Computed properties of PdRu3Si4 (Amm2)

This crystal was derived from PdNi3Si4 (Amm2; itself made from NiSi by substitution) by replacing Ni by Ru.

We optimised the atoms and lattice with plane-wave PBEsol in VASP, keeping the symmetry. For comparison we relaxed it with the machine-learned potential MACE-MPA-0.

Computing times, on virtual CPUs of a shared server
Method | k-points | One run
PBEsol (VASP) | 11×7×7 | 3.6 min on 1 CPU
r2SCAN (VASP) | 11×7×7 | 5 min on 6 CPUs
MACE-MPA-0 | n/a | under 1 s on 1 CPU
One run is the wall time to compute the 8-atom cell from scratch, at fixed geometry with those k-points, plus any analysis of its bands, orbitals and charges, which differs between methods.

The cell's proportions changed by 30% as it relaxed. The density of states is a broadened average over interpolated bands, and can be 20% or more from the value at the Fermi level itself.

Formation energy (eV/atom): PBEsol gives −0.536, MACE-MPA-0 gives −0.470
Volume per atom (Å³): PBEsol gives 13.20, MACE-MPA-0 gives 13.50
Bulk modulus (GPa): MACE-MPA-0 gives 168
Density of states at E_F (states/eV per atom): PBEsol gives 0.47

It has no band gap in PBEsol, and the states at the Fermi level are mainly Ru d.

At 0 K, MACE-MPA-0 finds no imaginary vibration in a supercell of 16 atoms.

The crystal is orthorhombic, Amm2 (No. 38), with a = 2.907 Å, b = 7.007 Å, c = 10.374 Å. Its sites are Si 4d (0, 0.242, 0.1771), 2b (1/2, 0, 0.8268), 2b (1/2, 0, 0.3256); Ru 4d (0, 0.255, 0.4091), 2b (1/2, 0, 0.0886); Pd 2b (1/2, 0, 0.5865).